Relaxed structures: Rb3Bi

In Rb3Bi, every Rb atom was replaced by K or Cs. Each began in the structure of Rb3Bi, and the atoms and the lattice relaxed within its symmetry.

Rb3Bi (Fm-3m), unstable to distortion according to a learned potential, relaxed in PBEsol (VASP):
{"group": "Fm-3m", "cell": {"a": 8.914}, "sites": [["Bi", "4a", 0, 0, 0], ["Rb", "4b", 0, 0, 0.5], ["Rb", "8c", 0.25, 0.25, 0.25]]}

Rb3Bi (Fm-3m), unstable to distortion according to a learned potential, relaxed in PBE+D3(BJ) (Quantum ESPRESSO):
{"group": "Fm-3m", "cell": {"a": 8.911}, "sites": [["Bi", "4a", 0, 0, 0], ["Rb", "4b", 0, 0, 0.5], ["Rb", "8c", 0.25, 0.25, 0.25]]}

Rb3Bi (Fm-3m), unstable to distortion according to a learned potential, relaxed in SCAN (GPAW):
{"group": "Fm-3m", "cell": {"a": 8.97}, "sites": [["Bi", "4a", 0, 0, 0], ["Rb", "4b", 0, 0, 0.5], ["Rb", "8c", 0.25, 0.25, 0.25]]}

K3Bi (Fm-3m), relaxed in PBE+D3(BJ) (Quantum ESPRESSO):
{"group": "Fm-3m", "cell": {"a": 8.462}, "sites": [["Bi", "4a", 0, 0, 0], ["K", "4b", 0, 0, 0.5], ["K", "8c", 0.25, 0.25, 0.25]]}

K3Bi (Fm-3m), relaxed in SCAN (GPAW):
{"group": "Fm-3m", "cell": {"a": 8.533}, "sites": [["Bi", "4a", 0, 0, 0], ["K", "4b", 0, 0, 0.5], ["K", "8c", 0.25, 0.25, 0.25]]}

Cs3Bi (Fm-3m), unstable to distortion according to a learned potential, relaxed in PBEsol (VASP):
{"group": "Fm-3m", "cell": {"a": 9.195}, "sites": [["Bi", "4a", 0, 0, 0], ["Cs", "4b", 0, 0, 0.5], ["Cs", "8c", 0.25, 0.25, 0.25]]}

Cs3Bi (Fm-3m), unstable to distortion according to a learned potential, relaxed in PBE+D3(BJ) (Quantum ESPRESSO):
{"group": "Fm-3m", "cell": {"a": 9.265}, "sites": [["Bi", "4a", 0, 0, 0], ["Cs", "4b", 0, 0, 0.5], ["Cs", "8c", 0.25, 0.25, 0.25]]}

Cs3Bi (Fm-3m), unstable to distortion according to a learned potential, relaxed in SCAN (GPAW):
{"group": "Fm-3m", "cell": {"a": 9.323}, "sites": [["Bi", "4a", 0, 0, 0], ["Cs", "4b", 0, 0, 0.5], ["Cs", "8c", 0.25, 0.25, 0.25]]}

Cs3Bi (Fm-3m), held on the lattice of Rb3Bi, relaxed in PBEsol (VASP):
{"group": "Fm-3m", "cell": {"a": 8.914}, "sites": [["Bi", "4a", 0, 0, 0], ["Cs", "4b", 0, 0, 0.5], ["Cs", "8c", 0.25, 0.25, 0.25]]}

Cs3Bi (Fm-3m), held on the lattice of Rb3Bi, relaxed in PBE+D3(BJ) (Quantum ESPRESSO):
{"group": "Fm-3m", "cell": {"a": 8.912}, "sites": [["Bi", "4a", 0, 0, 0], ["Cs", "4b", 0, 0, 0.5], ["Cs", "8c", 0.25, 0.25, 0.25]]}

Cs3Bi (Fm-3m), held on the lattice of Rb3Bi, relaxed in SCAN (GPAW):
{"group": "Fm-3m", "cell": {"a": 8.97}, "sites": [["Bi", "4a", 0, 0, 0], ["Cs", "4b", 0, 0, 0.5], ["Cs", "8c", 0.25, 0.25, 0.25]]}
